Relaxed structures: MoP

One point defect at a time was put into MoP: Mo vacancy; Mo interstitial. The perfect cell has 36 atoms. Its lattice was held, and the atoms relaxed.

A neutral Mo vacancy in MoP (P3m1), 36-atom cell, relaxed in PBEsol (VASP):
{"group": "R3m", "cell": {"a": 9.624, "c": 19.044}, "sites": [["Mo", "3a", 0, 0, 0.1653], ["Mo", "3a", 0, 0, 0.3328], ["Mo", "3a", 0, 0, 0.5008], ["Mo", "3a", 0, 0, 0.6672], ["Mo", "3a", 0, 0, 0.8341], ["Mo", "18c", 0.0004, 0.3325, 0.3333], ["Mo", "18c", 0.0012, 0.3345, 0.8333], ["P", "9b", 0.1075, 0.2149, 0.9173], ["P", "9b", 0.1078, 0.2156, 0.0826], ["P", "9b", 0.1079, 0.554, 0.4158], ["P", "9b", 0.1085, 0.5543, 0.2505], ["P", "9b", 0.1103, 0.2206, 0.4173], ["P", "9b", 0.111, 0.2219, 0.2498]]}

A neutral Mo interstitial in MoP (P3m1), 36-atom cell, relaxed in PBEsol (VASP):
{"group": "R3m", "cell": {"a": 9.624, "c": 19.044}, "sites": [["Mo", "3a", 0, 0, 0.605], ["Mo", "9b", 0.0717, 0.5359, 0.2208], ["Mo", "9b", 0.1056, 0.2112, 0.3939], ["Mo", "9b", 0.1056, 0.5528, 0.3866], ["Mo", "9b", 0.1063, 0.2125, 0.2231], ["Mo", "9b", 0.1081, 0.554, 0.7256], ["Mo", "9b", 0.11, 0.2199, 0.8886], ["P", "9b", 0.2056, 0.4113, 0.3097], ["P", "9b", 0.2069, 0.1034, 0.9763], ["P", "9b", 0.2111, 0.1056, 0.7999], ["P", "9b", 0.2192, 0.1096, 0.4823], ["P", "9b", 0.2213, 0.4426, 0.8055], ["P", "9b", 0.2219, 0.4438, 0.9749]]}
